Relaxed structures: IrCu

Films of IrCu with (11-20) faces were cut to different thicknesses. Each has the bulk's composition, and bare surfaces. Indices refer to the conventional cell of the ordered crystal (R-3m). On the cubic axes of the simpler crystal in which Cu and Ir aren't told apart, (11-20) is of the type {110}. The in-plane lattice was held at the bulk's, and all atoms relaxed.

IrCu (R-3m), relaxed in vdW-DF-cx (SIESTA):
{"group": "R-3m", "cell": {"a": 2.667, "c": 12.699}, "sites": [["Cu", "3a", 0, 0, 0], ["Ir", "3b", 0, 0, 0.5]]}

The (11-20) surface of IrCu (R-3m), 4.0 Å film, relaxed in r2SCAN (VASP):
6
Lattice="4.5055 -0.0025 0 -1.5918 4.3606 0 0 0 15.6654" pbc="T T F"
Ir 2.253 -0.001 6.618
Cu -0.796 2.18 6.567
Cu 0 0 7.833
Ir 1.457 2.179 7.833
Ir 2.253 -0.001 9.047
Cu -0.796 2.18 9.098

The (11-20) surface of IrCu (R-3m), 4.0 Å film, relaxed in PBEsol (VASP):
6
Lattice="4.4877 0 0 -1.5831 4.3367 0 0 0 15.6654" pbc="T T F"
Ir 2.244 0 6.621
Cu -0.792 2.168 6.573
Cu 0 0 7.833
Ir 1.452 2.168 7.833
Ir 2.244 0 9.044
Cu -0.792 2.168 9.092

The (11-20) surface of IrCu (R-3m), 4.0 Å film, relaxed in vdW-DF-cx (SIESTA):
6
Lattice="4.5044 0.0048 0 -1.5844 4.3402 0 0 0 15.6654" pbc="T T F"
Ir 2.252 0.002 6.617
Cu -0.792 2.17 6.552
Cu 0 0 7.833
Ir 1.46 2.172 7.833
Ir 2.252 0.002 9.048
Cu -0.792 2.17 9.114

The (11-20) surface of IrCu (R-3m), 5.3 Å film, relaxed in r2SCAN (VASP):
8
Lattice="4.5055 -0.0025 0 -1.5918 4.3606 0 0 0 16.9981" pbc="T T F"
Cu -0.796 2.18 6.501
Ir 2.253 -0.001 6.735
Ir 1.457 2.179 7.605
Cu 0 0 7.867
Cu -0.796 2.18 9.131
Ir 2.253 -0.001 9.393
Ir 1.457 2.179 10.263
Cu 0 0 10.497

The (11-20) surface of IrCu (R-3m), 5.3 Å film, relaxed in PBEsol (VASP):
8
Lattice="4.4877 0 0 -1.5831 4.3367 0 0 0 16.9981" pbc="T T F"
Cu -0.792 2.168 6.519
Ir 2.244 0 6.738
Ir 1.452 2.168 7.619
Cu 0 0 7.868
Cu -0.792 2.168 9.13
Ir 2.244 0 9.379
Ir 1.452 2.168 10.26
Cu 0 0 10.479

The (11-20) surface of IrCu (R-3m), 5.3 Å film, relaxed in vdW-DF-cx (SIESTA):
8
Lattice="4.5044 0.0048 0 -1.5844 4.3402 0 0 0 16.9981" pbc="T T F"
Cu -0.792 2.17 6.478
Ir 2.252 0.002 6.732
Ir 1.46 2.172 7.621
Cu 0 0 7.893
Cu -0.792 2.17 9.105
Ir 2.252 0.002 9.378
Ir 1.46 2.172 10.266
Cu 0 0 10.521

The (11-20) surface of IrCu (R-3m), 6.7 Å film, relaxed in r2SCAN (VASP):
10
Lattice="4.5055 -0.0025 0 -1.5918 4.3606 0 0 0 18.3308" pbc="T T F"
Cu -0.796 2.18 6.541
Ir 2.253 -0.001 6.625
Ir 1.457 2.179 7.731
Cu 0 0 7.796
Ir 2.253 -0.001 9.165
Cu -0.796 2.18 9.165
Cu 0 0 10.535
Ir 1.457 2.179 10.6
Ir 2.253 -0.001 11.706
Cu -0.796 2.18 11.79

The (11-20) surface of IrCu (R-3m), 6.7 Å film, relaxed in PBEsol (VASP):
10
Lattice="4.4877 0 0 -1.5831 4.3367 0 0 0 18.3308" pbc="T T F"
Ir 2.244 0 6.638
Cu -0.792 2.168 6.563
Ir 1.452 2.168 7.749
Cu 0 0 7.807
Ir 2.244 0 9.165
Cu -0.792 2.168 9.165
Cu 0 0 10.523
Ir 1.452 2.168 10.582
Ir 2.244 0 11.693
Cu -0.792 2.168 11.768

The (11-20) surface of IrCu (R-3m), 6.7 Å film, relaxed in vdW-DF-cx (SIESTA):
10
Lattice="4.5044 0.0048 0 -1.5844 4.3402 0 0 0 18.3308" pbc="T T F"
Cu -0.792 2.17 6.541
Ir 2.252 0.002 6.629
Cu 0 0 7.821
Ir 1.46 2.172 7.76
Ir 2.252 0.002 9.165
Cu -0.792 2.17 9.165
Cu 0 0 10.51
Ir 1.46 2.172 10.571
Ir 2.252 0.002 11.701
Cu -0.792 2.17 11.789

The (11-20) surface of IrCu (R-3m), 8.0 Å film, relaxed in r2SCAN (VASP):
12
Lattice="4.5055 -0.0025 0 -1.5918 4.3606 0 0 0 19.6635" pbc="T T F"
Ir 2.253 -0.001 6.613
Cu -0.796 2.18 6.582
Cu 0 0 7.777
Ir 1.457 2.179 7.801
Ir 2.253 -0.001 9.142
Cu -0.796 2.18 9.199
Cu 0 0 10.464
Ir 1.457 2.179 10.521
Ir 2.253 -0.001 11.862
Cu -0.796 2.18 11.886
Cu 0 0 13.082
Ir 1.457 2.179 13.05

The (11-20) surface of IrCu (R-3m), 8.0 Å film, relaxed in PBEsol (VASP):
12
Lattice="4.4877 0 0 -1.5831 4.3367 0 0 0 19.6635" pbc="T T F"
Ir 2.244 0 6.627
Cu -0.792 2.168 6.601
Cu 0 0 7.797
Ir 1.452 2.168 7.815
Ir 2.244 0 9.149
Cu -0.792 2.168 9.2
Cu 0 0 10.463
Ir 1.452 2.168 10.514
Ir 2.244 0 11.849
Cu -0.792 2.168 11.867
Ir 1.452 2.168 13.036
Cu 0 0 13.063

The (11-20) surface of IrCu (R-3m), 8.0 Å film, relaxed in vdW-DF-cx (SIESTA):
12
Lattice="4.5044 0.0048 0 -1.5844 4.3402 0 0 0 19.6635" pbc="T T F"
Ir 2.252 0.002 6.62
Cu -0.792 2.17 6.578
Cu 0 0 7.81
Ir 1.46 2.172 7.821
Ir 2.252 0.002 9.149
Cu -0.792 2.17 9.196
Cu 0 0 10.467
Ir 1.46 2.172 10.514
Ir 2.252 0.002 11.842
Cu -0.792 2.17 11.854
Ir 1.46 2.172 13.044
Cu 0 0 13.085
